Relaxed structures: K2SeBr6

In K2SeBr6, every K atom was replaced by Rb, Ag or Cs. Each began in the structure of K2SeBr6, and the atoms and the lattice relaxed within its symmetry.

K2SeBr6 (Fm-3m), unstable to distortion according to a learned potential, relaxed in PBE (GPAW):
{"group": "Fm-3m", "cell": {"a": 10.673}, "sites": [["Br", "24e", 0, 0, 0.2437], ["K", "8c", 0.25, 0.25, 0.25], ["Se", "4a", 0, 0, 0]]}

Rb2SeBr6 (Fm-3m), relaxed in PBE (GPAW):
{"group": "Fm-3m", "cell": {"a": 10.854}, "sites": [["Br", "24e", 0, 0, 0.2403], ["Rb", "8c", 0.25, 0.25, 0.25], ["Se", "4a", 0, 0, 0]]}

Cs2SeBr6 (Fm-3m), relaxed in PBE (GPAW):
{"group": "Fm-3m", "cell": {"a": 11.131}, "sites": [["Br", "24e", 0, 0, 0.2349], ["Cs", "8c", 0.25, 0.25, 0.25], ["Se", "4a", 0, 0, 0]]}

Rb2SeBr6 (Fm-3m), held on the lattice of K2SeBr6, relaxed in PBE (GPAW):
{"group": "Fm-3m", "cell": {"a": 10.673}, "sites": [["Br", "24e", 0, 0, 0.2437], ["Rb", "8c", 0.25, 0.25, 0.25], ["Se", "4a", 0, 0, 0]]}
